Relaxed structures: NaN3

In NaN3, a fraction x of the Na atoms was replaced by Li. Every composition used one cell of 12 atoms with 3 of these sites, and the atoms and the lattice relaxed.

NaN3 (started in R-3m), relaxed in optB86b-vdW (VASP):
{"group": "C2/m", "cell": {"a": 6.232, "b": 3.597, "c": 5.534, "beta": 112.06}, "sites": [["N", "2d", 0, 0.5, 0.5], ["N", "4i", 0.077, 0.5, 0.7311], ["Na", "2a", 0, 0, 0]]}

NaN3 (started in R-3m), relaxed in vdW-DF2 (VASP):
{"group": "C2/m", "cell": {"a": 6.287, "b": 3.628, "c": 5.555, "beta": 112.17}, "sites": [["N", "2a", 0, 0, 0], ["N", "4i", 0.0771, 0, 0.2309], ["Na", "2d", 0, 0.5, 0.5]]}

Na2LiN9 (C2/m), relaxed in optB86b-vdW (VASP):
{"group": "C2/m", "cell": {"a": 6.047, "b": 10.477, "c": 5.425, "beta": 112.99}, "sites": [["Li", "2d", 0, 0.5, 0.5], ["N", "2a", 0, 0, 0], ["N", "4g", 0, 0.3449, 0], ["N", "4i", 0.0956, 0, 0.2369], ["N", "8j", 0.0616, 0.3449, 0.2359], ["Na", "4h", 0, 0.1677, 0.5]]}

Na2LiN9 (C2/m), relaxed in vdW-DF2 (VASP):
{"group": "C2/m", "cell": {"a": 6.115, "b": 10.589, "c": 5.451, "beta": 113.11}, "sites": [["Li", "2d", 0, 0.5, 0.5], ["N", "2a", 0, 0, 0], ["N", "4g", 0, 0.3445, 0], ["N", "4i", 0.0944, 0, 0.2366], ["N", "8j", 0.0618, 0.3445, 0.2356], ["Na", "4h", 0, 0.1677, 0.5]]}

NaLi2N9 (C2/m), relaxed in vdW-DF2 (VASP):
{"group": "C2/m", "cell": {"a": 5.871, "b": 10.311, "c": 5.117, "beta": 107.6}, "sites": [["Li", "4h", 0, 0.165, 0.5], ["N", "2a", 0, 0, 0], ["N", "4g", 0, 0.3222, 0], ["N", "4i", 0.0793, 0, 0.2425], ["N", "8j", 0.1131, 0.3217, 0.2356], ["Na", "2d", 0, 0.5, 0.5]]}

LiN3 (C2/m), relaxed in PBEsol (our DFT code):
{"group": "C2/m", "cell": {"a": 5.656, "b": 3.216, "c": 5.267, "beta": 117.32}, "sites": [["Li", "2a", 0, 0, 0], ["N", "2d", 0, 0.5, 0.5], ["N", "4i", 0.0439, 0.5, 0.7411]]}

LiN3 (C2/m), relaxed in optB86b-vdW (VASP):
{"group": "C2/m", "cell": {"a": 5.653, "b": 3.219, "c": 5.313, "beta": 117.51}, "sites": [["Li", "2d", 0, 0.5, 0.5], ["N", "2a", 0, 0, 0], ["N", "4i", 0.0423, 0, 0.2399]]}

LiN3 (C2/m), relaxed in vdW-DF2 (VASP):
{"group": "C2/m", "cell": {"a": 5.779, "b": 3.263, "c": 5.314, "beta": 116.42}, "sites": [["Li", "2a", 0, 0, 0], ["N", "2d", 0, 0.5, 0.5], ["N", "4i", 0.0474, 0.5, 0.7413]]}

LiN3 (C2/m), relaxed in LDA (SIESTA):
{"group": "C2/m", "cell": {"a": 5.441, "b": 3.123, "c": 5.246, "beta": 118.48}, "sites": [["Li", "2d", 0, 0.5, 0.5], ["N", "2a", 0, 0, 0], ["N", "4i", 0.0368, 0, 0.2437]]}
